Relaxed structures: Cu2CdSnS4

One point defect at a time was put into Cu2CdSnS4: Cu vacancy; Sn interstitial. The perfect cell has 32 atoms. Its lattice was held, and the atoms relaxed.

Cu2CdSnS4 (I-42m), relaxed in PBEsol (GPAW):
{"group": "I-42m", "cell": {"a": 5.536, "c": 10.839}, "sites": [["Cd", "2a", 0, 0, 0], ["Cu", "4d", 0, 0.5, 0.25], ["S", "8i", 0.2438, 0.2438, 0.3592], ["Sn", "2b", 0, 0, 0.5]]}

A neutral Cu vacancy in Cu2CdSnS4 (I-42m), 32-atom cell, relaxed in PBEsol (GPAW):
{"group": "I-4", "cell": {"a": 7.829, "c": 21.679}, "sites": [["Cd", "8g", 0.2409, 0.7515, 0.3773], ["Cu", "2a", 0, 0, 0], ["Cu", "2c", 0, 0.5, 0.25], ["Cu", "2d", 0, 0.5, 0.75], ["Cu", "4e", 0, 0, 0.251], ["Cu", "4f", 0, 0.5, 0.0036], ["S", "8g", 0.0035, 0.7511, 0.1952], ["S", "8g", 0.0042, 0.2514, 0.9452], ["S", "8g", 0.0081, 0.749, 0.6945], ["S", "8g", 0.0119, 0.2441, 0.4471], ["Sn", "8g", 0.2465, 0.7477, 0.1237]]}

A neutral Sn interstitial in Cu2CdSnS4 (I-42m), 32-atom cell, relaxed in PBEsol (GPAW):
33
Lattice="5.5363 5.5363 0 -5.5363 5.5363 0 0 -5.5363 10.8395" pbc="T T T"
Cd -0.017 0.072 0.183
S 1.375 4.215 1.45
S -1.41 7.002 1.447
S -1.497 1.547 1.518
S -4.076 4.13 1.518
Cu -0.055 2.904 2.674
Cu -2.72 5.574 2.677
Cu 2.687 5.637 2.682
Cu 0.016 8.311 2.68
S 1.076 1.166 3.624
S 4.449 4.535 3.623
Cd 2.766 2.845 3.755
S -1.355 4.27 3.916
S 1.32 6.943 3.918
Cd -2.788 2.842 5.422
Sn -0.018 5.607 5.464
Sn -1.268 -1.176 6.225
Sn 1.237 1.328 6.226
S 4.178 1.412 6.937
S 1.322 4.268 6.94
S 1.376 -1.322 6.98
S -1.413 1.468 6.978
Cu 0.028 -2.771 8.192
Cu 2.824 0.026 8.193
Cu -2.86 0.12 8.193
Cu -0.065 2.914 8.194
S -1.444 -1.354 9.308
S 1.412 1.501 9.309
S -4.185 1.442 9.423
S -1.388 4.239 9.423
Sn -2.784 -2.695 10.811
Sn 2.75 -2.696 10.808
Cd -0.015 0.073 10.753
